Monoclinic H2AlAuO4 from first principles

This crystal was derived from HAlO2 (Pmn21) by replacing 50% of the Al by Ga in an ordered pattern, then replacing Ga by Au.

How was it computed?
The geometry is from PBEsol (VASP, 520 eV cutoff) under symmetry constraints. Single-point runs followed with G0W0@PBEsol (VASP) and r2SCAN (VASP). Values from the machine-learned potential MACE-MPA-0 follow a separate relaxation.

Computing times, on virtual CPUs of a shared server
Method | k-points | One run
PBEsol (VASP) | 9×6×6 | not given
r2SCAN (VASP) | 9×6×6 | not given
HSE06@PBE (GPAW) | 5×4×3 | 3.3 min on 2 CPUs
G0W0@PBEsol (VASP) | 4×3×3 | not given
MACE-MPA-0 | n/a | under 1 s on 1 CPU
One run is the wall time to compute the 8-atom cell from scratch, at fixed geometry with those k-points, plus any analysis of its bands, orbitals and charges, which differs between methods.

The cell's proportions changed by 25% as it relaxed. The G0W0@PBEsol k-mesh misses a band edge, which was reached by a step of 0.22 eV along the PBEsol bands. In PBEsol, the conduction edge lies off the points of symmetry and was only roughly located, which at times puts the electron mass 10% or more off.

Where are the atoms?
The crystal is monoclinic (Pm). Its primitive cell in extended XYZ format, in Å:
8
Lattice="0 -2.8983 0 -0.5508 0 -4.6008 5.4337 0 0.5871" pbc="T T T"
H 5.241 -1.449 -0.458
H 2.194 0 -3.304
O 3.031 0 -2.188
O 0.024 -1.449 -2.338
O 1.506 0 -4.159
O 4.514 -1.449 -3.951
Au 2.554 -1.449 -0.891
Al 4.974 0 -2.82

Al has 6 O at 1.86 to 2.10 Å; Au has 4 O at 2.00 to 2.03 Å.

What is known of its stability?
At 0 K, MACE-MPA-0 finds no imaginary vibration in a supercell of 32 atoms.

What does the calculation predict?
Property | Method and value
Band gap (eV) | PBEsol gives 0.38, G0W0@PBEsol gives 1.64, r2SCAN gives 0.55
Formation energy (eV/atom) | PBEsol gives −1.337
Volume per atom (Å³) | PBEsol gives 8.94, MACE-MPA-0 gives 9.99
Bulk modulus (GPa) | MACE-MPA-0 gives 56
Harmonic-mean electron mass (m_e) | PBEsol gives 1.108

In PBEsol the gap is indirect; the valence edge is mainly O p; the conduction edge is mainly Au d and O p.